Relaxed structures: HfZr2V2N5

One point defect at a time was put into HfZr2V2N5: N vacancy (next to 6 Zr); N vacancy (next to 3 V and 3 Zr); Hf vacancy. The perfect cell has 40 atoms. Its lattice was held, and the atoms relaxed.

HfZr2V2N5 (R-3m), not the ground state, relaxed in r2SCAN (doubtful):
{"group": "R-3m", "cell": {"a": 3.146, "c": 37.28}, "sites": [["Hf", "3b", 0, 0, 0.5], ["N", "3a", 0, 0, 0], ["N", "6c", 0, 0, 0.2], ["N", "6c", 0, 0, 0.405], ["V", "6c", 0, 0, 0.1002], ["Zr", "6c", 0, 0, 0.2961]]}

A neutral N vacancy (next to 6 Zr) in HfZr2V2N5 (R-3m), 40-atom cell, spin-polarized, relaxed in r2SCAN (doubtful):
{"group": "R-3m", "cell": {"a": 6.292, "c": 37.28}, "sites": [["Hf", "3b", 0, 0, 0.5], ["Hf", "9d", 0, 0.5, 0.5], ["N", "6c", 0, 0, 0.1998], ["N", "6c", 0, 0, 0.4039], ["N", "9e", 0, 0.5, 0], ["N", "18h", 0.0011, 0.5005, 0.8004], ["N", "18h", 0.0027, 0.5013, 0.4045], ["V", "6c", 0, 0, 0.0979], ["V", "18h", 0.0008, 0.5004, 0.8991], ["Zr", "6c", 0, 0, 0.2973], ["Zr", "18h", 0.003, 0.5015, 0.2965]]}

A neutral N vacancy (next to 6 Zr) in HfZr2V2N5 (R-3m), 40-atom cell, spin-polarized, relaxed in PBEsol (doubtful):
{"group": "R-3m", "cell": {"a": 6.228, "c": 37.134}, "sites": [["Hf", "3b", 0, 0, 0.5], ["Hf", "9d", 0, 0.5, 0.5], ["N", "6c", 0, 0, 0.1998], ["N", "6c", 0, 0, 0.4061], ["N", "9e", 0, 0.5, 0], ["N", "18h", 0.0008, 0.5004, 0.5954], ["N", "18h", 0.0016, 0.5008, 0.2011], ["V", "6c", 0, 0, 0.1023], ["V", "18h", 0.0252, 0.5126, 0.8993], ["Zr", "6c", 0, 0, 0.2981], ["Zr", "18h", 0.0059, 0.503, 0.2962]]}

A neutral N vacancy (next to 3 V and 3 Zr) in HfZr2V2N5 (R-3m), 40-atom cell, spin-polarized, relaxed in r2SCAN (doubtful):
{"group": "R3m", "cell": {"a": 6.292, "c": 37.28}, "sites": [["Hf", "3a", 0, 0, 0.0007], ["Hf", "9b", 0.0015, 0.5008, 0.0003], ["N", "3a", 0, 0, 0.3003], ["N", "3a", 0, 0, 0.5], ["N", "3a", 0, 0, 0.7013], ["N", "3a", 0, 0, 0.9039], ["N", "9b", 0.0002, 0.5001, 0.9041], ["N", "9b", 0.0007, 0.5003, 0.7005], ["N", "9b", 0.0027, 0.5013, 0.5001], ["N", "9b", 0.1667, 0.3334, 0.6338], ["N", "9b", 0.1668, 0.3336, 0.4288], ["V", "3a", 0, 0, 0.4007], ["V", "3a", 0, 0, 0.6001], ["V", "9b", 0.0001, 0.5, 0.601], ["V", "9b", 0.008, 0.504, 0.3979], ["Zr", "3a", 0, 0, 0.2031], ["Zr", "3a", 0, 0, 0.7961], ["Zr", "9b", 0.1668, 0.3335, 0.5361], ["Zr", "9b", 0.168, 0.3359, 0.1304]]}

A neutral N vacancy (next to 3 V and 3 Zr) in HfZr2V2N5 (R-3m), 40-atom cell, spin-polarized, relaxed in PBEsol (doubtful):
{"group": "R3m", "cell": {"a": 6.228, "c": 37.134}, "sites": [["Hf", "3a", 0, 0, 0.9997], ["Hf", "9b", 0.001, 0.5005, 0.0005], ["N", "3a", 0, 0, 0.3005], ["N", "3a", 0, 0, 0.5004], ["N", "3a", 0, 0, 0.7003], ["N", "3a", 0, 0, 0.9064], ["N", "9b", 0.0034, 0.5017, 0.5001], ["N", "9b", 0.006, 0.503, 0.7017], ["N", "9b", 0.1672, 0.3344, 0.6324], ["N", "9b", 0.1674, 0.3348, 0.4281], ["N", "9b", 0.1674, 0.3349, 0.238], ["V", "3a", 0, 0, 0.3993], ["V", "3a", 0, 0, 0.6019], ["V", "9b", 0.0251, 0.5126, 0.3972], ["V", "9b", 0.1797, 0.3594, 0.9339], ["Zr", "3a", 0, 0, 0.2026], ["Zr", "3a", 0, 0, 0.7965], ["Zr", "9b", 0.0001, 0.5, 0.2033], ["Zr", "9b", 0.1689, 0.3378, 0.1306]]}

A neutral Hf vacancy in HfZr2V2N5 (R-3m), 40-atom cell, spin-polarized, relaxed in PBEsol (doubtful):
{"group": "R-3m", "cell": {"a": 6.228, "c": 37.134}, "sites": [["Hf", "9e", 0, 0.5, 0], ["N", "3b", 0, 0, 0.5], ["N", "6c", 0, 0, 0.0965], ["N", "6c", 0, 0, 0.2992], ["N", "9d", 0, 0.5, 0.5], ["N", "18h", 0.0017, 0.5009, 0.9064], ["N", "18h", 0.0024, 0.5012, 0.2992], ["V", "6c", 0, 0, 0.403], ["V", "18h", 0.0404, 0.5202, 0.6035], ["Zr", "6c", 0, 0, 0.2055], ["Zr", "18h", 0.0026, 0.5013, 0.2031]]}
